Monoclinic Fe2Ir4Cu3 from first principles

Fe2Ir4Cu3 was derived from Fe2Ir4Ni3 (C2/m) by replacing Ni by Cu.

PBEsol: plane-wave DFT (our DFT code), gave the structure
HSE06: hybrid DFT (our DFT code), at the PBEsol geometry
PET-OMat-S: machine-learned potential, relaxed for itself

Computing times, on virtual CPUs of a shared AMD EPYC server
Method | k-points | One run
PBEsol (our DFT code) | 10×10×4 | 2.3 min on 1 CPU
r2SCAN (VASP) | 10×10×4 | not given
HISS (our DFT code) | 10×10×4 | 2.4 min on 16 CPUs
HSE06 (our DFT code) | 10×10×4 | 96 s on 16 CPUs
PET-OMat-S | n/a | under 1 s on 1 CPU
PBEsol+DMFT (w2dynamics) | 10×10×4 | not given
One run is the wall time to compute the 9-atom cell from scratch, at fixed geometry with those k-points, plus any analysis of its bands, orbitals and charges, which differs between methods. DMFT's k-points and times are for primitive cells, which can have fewer atoms, and one run covers its bands and all the iterations of its loop.

HSE06 tends to make a metal's bands too wide and its moments too large, so a GGA is often nearer to measurement. Bulk Fe2Ir4Cu3 was computed with parallel spins. At its relaxed geometry under PBEsol, the lower of two antiparallel starts ends within 15 meV per magnetic atom, so the true order is left open.

The crystal is monoclinic (C2/m). Its primitive cell in JSON:
{"lattice_angstrom": [[4.0373, -1.8749, 0.029], [4.0373, 1.8749, 0.029], [-2.1031, 0.0, 7.4806]], "species": ["Fe", "Fe", "Cu", "Cu", "Cu", "Ir", "Ir", "Ir", "Ir"], "fractional": [[0.3382, 0.3382, 0.7818], [0.6618, 0.6618, 0.2182], [0.0, 0.0, 0.0], [0.3296, 0.3296, 0.4488], [0.6704, 0.6704, 0.5512], [0.9982, 0.9982, 0.3356], [0.0018, 0.0018, 0.6644], [0.3331, 0.3331, 0.1151], [0.6669, 0.6669, 0.8849]]}

Formation energy (eV/atom): PBEsol gives 0.079, PET-OMat-S gives 0.053
Spin moment per atom (μB): PBEsol gives 0.57, HSE06 gives 0.99
Volume per atom (Å³): PBEsol gives 12.61, PET-OMat-S gives 13.08
Bulk modulus (GPa): PET-OMat-S gives 123

It has no band gap in PBEsol, and the states at the Fermi level are mainly Ir d and Fe d. It has none in HISS or HSE06 either. Dynamical mean-field theory (PBEsol+DMFT in w2dynamics; U = 9.4 eV and J = 0.98 eV on Cu d; U = 6.6 eV and J = 0.82 eV on Fe d) describes the paramagnet at 600 K. Such results depend on U and J. The paramagnet is a bad metal, in which d electrons of Fe scatter too strongly to form quasiparticles, so it has no mass enhancement. It has unscreened d moments of up to 2.1 μB.

At 0 K, PET-OMat-S finds no imaginary vibration in a supercell of 36 atoms. In PBEsol it is unstable against its elements.